Relaxed structures: Pt3S2Se4

In a sheet of Pt3S2Se4, a fraction x of the S atoms was replaced by Te. Every composition used one cell of 9 atoms with 2 of these sites, and the atoms and the in-plane lattice relaxed.

A sheet of Pt3S2Se4, relaxed in PBEsol (GPAW):
9
Lattice="9.6396 0.0039 0 -0.6887 3.5742 0 0 0 15.587" pbc="T T F"
Se 1.752 2.191 6.495
Se 7.887 3.373 6.478
S 5.16 0.994 6.582
Pt 3.155 0.608 7.806
Pt -0.344 1.787 7.793
Pt 5.796 2.97 7.781
S 3.791 2.584 9.005
Se 1.064 0.205 9.109
Se 7.199 1.387 9.092

A sheet of Pt3TeSSe4, relaxed in PBEsol (GPAW):
9
Lattice="9.8073 0.001 0 -0.7017 3.642 0 0 0 15.7497" pbc="T T F"
Te 5.265 1.015 6.346
Se 1.695 2.215 6.645
Se 8.096 3.449 6.682
Pt 3.151 0.607 7.861
Pt 5.954 3.036 7.861
Pt -0.35 1.821 7.988
S 3.868 2.634 8.969
Se 7.31 1.408 9.246
Se 1.082 0.208 9.274

A sheet of Pt3Te2Se4, relaxed in PBEsol (GPAW):
9
Lattice="10.0109 0.0012 0 -0.7162 3.7174 0 0 0 15.8166" pbc="T T F"
Te 5.361 1.033 6.516
Se 1.733 2.262 6.601
Se 8.275 3.522 6.627
Pt 3.145 0.606 7.898
Pt -0.358 1.859 7.908
Pt 6.15 3.113 7.919
Se 1.02 0.196 9.19
Se 7.561 1.457 9.215
Te 3.934 2.686 9.3
